Relaxed structures: WSnS2Se2

Hydrostatic pressure was applied to WSnS2Se2. The atoms and the lattice relaxed at each pressure.

WSnS2Se2 (R3m), relaxed in rev-vdW-DF2 (VASP):
{"group": "R3m", "cell": {"a": 3.425, "c": 38.286}, "sites": [["S", "3a", 0, 0, 0.2851], ["S", "3a", 0, 0, 0.8759], ["Se", "3a", 0, 0, 0.3777], ["Se", "3a", 0, 0, 0.7941], ["Sn", "3a", 0, 0, 0.9944], ["W", "3a", 0, 0, 0.5041]]}

WSnS2Se2 (R3m), at 1.5 GPa, relaxed in r2SCAN+D3(BJ) (VASP):
{"group": "R3m", "cell": {"a": 3.43, "c": 36.729}, "sites": [["S", "3a", 0, 0, 0.1234], ["S", "3a", 0, 0, 0.7143], ["Se", "3a", 0, 0, 0.2075], ["Se", "3a", 0, 0, 0.6228], ["Sn", "3a", 0, 0, 0.0042], ["W", "3a", 0, 0, 0.4964]]}

WSnS2Se2 (R3m), at 1.5 GPa, relaxed in rev-vdW-DF2 (VASP):
{"group": "R3m", "cell": {"a": 3.406, "c": 37.323}, "sites": [["S", "3a", 0, 0, 0.2839], ["S", "3a", 0, 0, 0.877], ["Se", "3a", 0, 0, 0.3789], ["Se", "3a", 0, 0, 0.793], ["Sn", "3a", 0, 0, 0.9943], ["W", "3a", 0, 0, 0.5042]]}

WSnS2Se2 (R3m), at 3 GPa, relaxed in r2SCAN+D3(BJ) (VASP):
{"group": "R3m", "cell": {"a": 3.416, "c": 36.035}, "sites": [["S", "3a", 0, 0, 0.2848], ["S", "3a", 0, 0, 0.8774], ["Se", "3a", 0, 0, 0.3779], ["Se", "3a", 0, 0, 0.7917], ["Sn", "3a", 0, 0, 0.9958], ["W", "3a", 0, 0, 0.5037]]}

WSnS2Se2 (R3m), at 3 GPa, relaxed in rev-vdW-DF2 (VASP):
{"group": "R3m", "cell": {"a": 3.389, "c": 36.661}, "sites": [["S", "3a", 0, 0, 0.1221], ["S", "3a", 0, 0, 0.7169], ["Se", "3a", 0, 0, 0.2078], ["Se", "3a", 0, 0, 0.6203], ["Sn", "3a", 0, 0, 0.0058], ["W", "3a", 0, 0, 0.4957]]}

WSnS2Se2 (R3m), at 4.5 GPa, relaxed in r2SCAN+D3(BJ) (VASP):
{"group": "R3m", "cell": {"a": 3.402, "c": 35.507}, "sites": [["S", "3a", 0, 0, 0.2841], ["S", "3a", 0, 0, 0.8781], ["Se", "3a", 0, 0, 0.3785], ["Se", "3a", 0, 0, 0.7911], ["Sn", "3a", 0, 0, 0.9957], ["W", "3a", 0, 0, 0.5038]]}
